Tetragonal In2GaAlO4 from first principles

This crystal was built from In2GaAlS4 (I-4) by replacing S by O.

Method
We optimised the atoms and lattice with plane-wave HSE06 in VASP, keeping the symmetry. We then ran SCAN (VASP) and the hybrid B1WC (VASP) on the result. For comparison we relaxed it with r2SCAN (VASP).

Computing times, on virtual CPUs of a shared Intel Xeon server
Method | k-points | One run
HSE06 (VASP) | 3×3×3 | 5.2 min on 4 CPUs
r2SCAN (VASP) | 5×5×5 | 3.6 min on 1 CPU
SCAN (VASP) | 5×5×5 | 7.6 min on 1 CPU
B1WC (VASP) | 3×3×3 | 3.4 min on 4 CPUs
One run is the wall time to compute the 8-atom cell from scratch, at fixed geometry with those k-points, plus any analysis of its bands, orbitals and charges, which differs between methods. Semilocal runs correct the energies, forces and stresses of HSE06 (VASP) for a coarse k-mesh, and a single run's time leaves them out.

The cell's proportions changed by 27% as it relaxed. A machine-learned potential finds that this structure, once disturbed, distorts and gains at least 47 meV per atom. B1WC is a global hybrid on the Wu-Cohen GGA, made for ferroelectric oxides. The HSE06 k-mesh is coarse, which can put its gap about 0.05 eV off.

Structure
data_In2GaAlO4
_symmetry_space_group_name_H-M 'I-4'
_symmetry_Int_Tables_number 82
_cell_length_a 5.527
_cell_length_b 5.527
_cell_length_c 8.093
_cell_angle_alpha 90
_cell_angle_beta 90
_cell_angle_gamma 90
loop_
_atom_site_label
_atom_site_fract_x
_atom_site_fract_y
_atom_site_fract_z
Al1 0 0.5 0.25
O1 0.2441 0.3978 0.1281
Ga1 0 0 0.5
In1 0 0 0
In2 0.5 0 0.25

Al has 4 O at 1.76 Å; In has 4 O at 2.78 to 2.79 Å; Ga has 4 O at 1.84 Å.

Properties
Property | Method and value
Band gap (eV) | HSE06 gives 2.26, r2SCAN gives 1.90, SCAN gives 2.05, B1WC gives 2.47
Formation energy (eV/atom) | HSE06 gives −1.720, r2SCAN gives −1.856
Volume per atom (Å³) | HSE06 gives 15.45, r2SCAN gives 15.34
Harmonic-mean electron mass (m_e) | r2SCAN gives 0.498

In HSE06 the gap is indirect. The machine-learned potential SevenNet-0 has no result, as it relaxes the parent to another structure.